Y3AlSb4 (R3m)

This crystal was derived from In3AlN4 (R3m; itself made from InN by substitution) by replacing In by Y, then replacing N by Sb.

Our DFT code relaxed the cell in r2SCAN, with our DFT code's soft PAW datasets, plane waves to 500 eV, Gaussian smearing of 0.02 eV. That geometry also served for the hybrid HSE06 (our DFT code). A copy was also relaxed with PBEsol (our DFT code).

Computing times, on virtual CPUs of a shared AMD EPYC server
Method | k-points | One run
r2SCAN (our DFT code) | 7×7×7 | 2.6 min on 1 CPU
PBEsol (our DFT code) | 7×7×7 | 1.7 min on 1 CPU
MS-PBEl (VASP) | 7×7×7 | not given
LAK (VASP) | 7×7×7 | not given
HSE06 (our DFT code) | 4×4×4 | 86 s on 2 CPUs
HISS (our DFT code) | 4×4×4 | 93 s on 2 CPUs
One run is the wall time to compute the 8-atom cell from scratch, at fixed geometry with those k-points, plus any analysis of its bands, orbitals and charges, which differs between methods.

A machine-learned potential finds that this structure, once disturbed, distorts and gains at least 338 meV per atom. Spin-orbit coupling is left out of the properties listed below, though the crystal holds Sb.

Property | r2SCAN | HSE06 | PBEsol
Band gap (eV) | 1.26 | 1.49 | 1.00
Formation energy (eV/atom) | −0.644 | n/a | −0.393
Volume per atom (Å³) | 38.47 | n/a | 37.19
Harmonic-mean electron mass (m_e) | 0.139 | n/a | 0.126
Highest TO phonon at Γ (cm⁻¹) | 298 | n/a | 295

In r2SCAN the conduction edge is mainly Al s and Sb s.

At 0 K, r2SCAN finds a vibration that is very soft or unstable.

data_Y3AlSb4
_symmetry_space_group_name_H-M 'R3m'
_symmetry_Int_Tables_number 160
_cell_length_a 4.682
_cell_length_b 4.682
_cell_length_c 48.638
_cell_angle_alpha 90
_cell_angle_beta 90
_cell_angle_gamma 120
loop_
_atom_site_label
_atom_site_fract_x
_atom_site_fract_y
_atom_site_fract_z
Sb1 0 0 0.937
Sb2 0 0 0.1826
Sb3 0 0 0.4442
Sb4 0 0 0.6905
Al1 0 0 0.4992
Y1 0 0 0.9987
Y2 0 0 0.2454
Y3 0 0 0.7524

Y has 4 Sb at 2.96 to 3.06 Å; Al has 4 Sb at 2.67 to 2.82 Å.